Relaxed structures: Hf3SnO8

In Hf3SnO8, every Sn atom was replaced by Si, Ti, Ge or Zr. Each began in the structure of Hf3SnO8, and the atoms and the lattice relaxed within its symmetry.

Hf3SiO8 (Pmm2), unstable to distortion according to a learned potential, relaxed in PBE (VASP):
{"group": "Pmm2", "cell": {"a": 3.421, "b": 7.145, "c": 5.409}, "sites": [["Hf", "1a", 0, 0, 0.9707], ["Hf", "2h", 0.5, 0.2407, 0.4852], ["O", "1c", 0.5, 0, 0.2628], ["O", "1c", 0.5, 0, 0.7781], ["O", "1d", 0.5, 0.5, 0.3966], ["O", "1d", 0.5, 0.5, 0.9097], ["O", "2g", 0, 0.2349, 0.6774], ["O", "2g", 0, 0.2806, 0.1623], ["Si", "1b", 0, 0.5, 0.0322]]}

Hf3TiO8 (Pmm2), held on the lattice of Hf3SnO8, relaxed in PBE (VASP):
{"group": "Pmm2", "cell": {"a": 3.572, "b": 7.239, "c": 5.313}, "sites": [["Hf", "1a", 0, 0, 0.9856], ["Hf", "2h", 0.5, 0.245, 0.4953], ["O", "1c", 0.5, 0, 0.2907], ["O", "1c", 0.5, 0, 0.7963], ["O", "1d", 0.5, 0.5, 0.3467], ["O", "1d", 0.5, 0.5, 0.8607], ["O", "2g", 0, 0.241, 0.6807], ["O", "2g", 0, 0.2592, 0.1749], ["Ti", "1b", 0, 0.5, 0.0184]]}
